Relaxed structures: In2GaAlSb4

In In2GaAlSb4, every Sb atom was replaced by P or As. Each began in the structure of In2GaAlSb4, and the atoms and the lattice relaxed within its symmetry.

In2GaAlP4 (Cm), relaxed in r2SCAN:
{"group": "Cm", "cell": {"a": 13.37, "b": 4.019, "c": 6.956, "beta": 100.02}, "sites": [["Al", "2a", 0.25, 0, 0.7496], ["Ga", "2a", 0.2501, 0.5, 0.2502], ["In", "2a", 0.0009, 0.5, 0.5004], ["In", "2a", 0.001, 0, 0.0004], ["P", "2a", 0.195, 0, 0.0647], ["P", "2a", 0.1952, 0.5, 0.5653], ["P", "2a", 0.4287, 0, 0.8096], ["P", "2a", 0.429, 0.5, 0.3097]]}

In2GaAlAs4 (Cm), held on the lattice of In2GaAlSb4, relaxed in r2SCAN:
{"group": "Cm", "cell": {"a": 14.927, "b": 4.495, "c": 7.776, "beta": 100.05}, "sites": [["Al", "2a", 0.2518, 0, 0.7506], ["As", "2a", 0.1935, 0, 0.0623], ["As", "2a", 0.1941, 0.5, 0.5669], ["As", "2a", 0.4296, 0, 0.8098], ["As", "2a", 0.4312, 0.5, 0.3105], ["Ga", "2a", 0.2521, 0.5, 0.2506], ["In", "2a", 0.4986, 0.5, 0.999], ["In", "2a", 0.4992, 0, 0.5003]]}
